Crystal record: Ba4Ga3Ge (Pmm2)

The starting structure is a calculated one from the Alexandria database (agm006102552).

The geometry is from r2SCAN (VASP, 520 eV cutoff) under symmetry constraints. Single-point runs followed with LDA (GPAW). Values from PBEsol (VASP) and the machine-learned potential MACE-MPA-0 follow a separate relaxation.

Computing times, on virtual CPUs of a shared Intel Xeon server
Method | k-points | One run
r2SCAN (VASP) | 9×8×3 | not given
r2SCAN (GPAW) | 9×8×3 | 3.1 min on 8 CPUs
PBEsol (VASP) | 9×8×3 | not given
LDA (GPAW) | 9×8×3 | 3.8 min on 2 CPUs
MS-B86bl (VASP) | 9×8×3 | not given
MACE-MPA-0 | n/a | under 1 s on 1 CPU
One run is the wall time to compute the 8-atom cell from scratch, at fixed geometry with those k-points, plus any analysis of its bands, orbitals and charges, which differs between methods.

The density of states is a broadened average over interpolated bands, and can be 20% or more from the value at the Fermi level itself.

data_Ba4Ga3Ge
_symmetry_space_group_name_H-M 'Pmm2'
_symmetry_Int_Tables_number 25
_cell_length_a 4.428
_cell_length_b 4.984
_cell_length_c 12.659
_cell_angle_alpha 90
_cell_angle_beta 90
_cell_angle_gamma 90
loop_
_atom_site_label
_atom_site_fract_x
_atom_site_fract_y
_atom_site_fract_z
Ga1 0 0 0.6932
Ga2 0 0.5 0.1962
Ga3 0.5 0 0.5895
Ge1 0.5 0.5 0.0758
Ba1 0 0 0.0006
Ba2 0 0.5 0.4968
Ba3 0.5 0 0.2744
Ba4 0.5 0.5 0.786

At 0 K, MACE-MPA-0 finds no imaginary vibration in a supercell of 64 atoms.

Property | r2SCAN | PBEsol | MACE-MPA-0 | LDA
Formation energy (eV/atom) | −0.521 | −0.449 | −0.441 | n/a
Volume per atom (Å³) | 34.92 | 33.01 | 35.31 | n/a
Bulk modulus (GPa) | n/a | n/a | 24 | n/a
Density of states at E_F (states/eV per atom) | 0.93 | 1.05 | n/a | 1.06

It has no band gap in r2SCAN, and the states at the Fermi level are mainly Ga p and Ba d.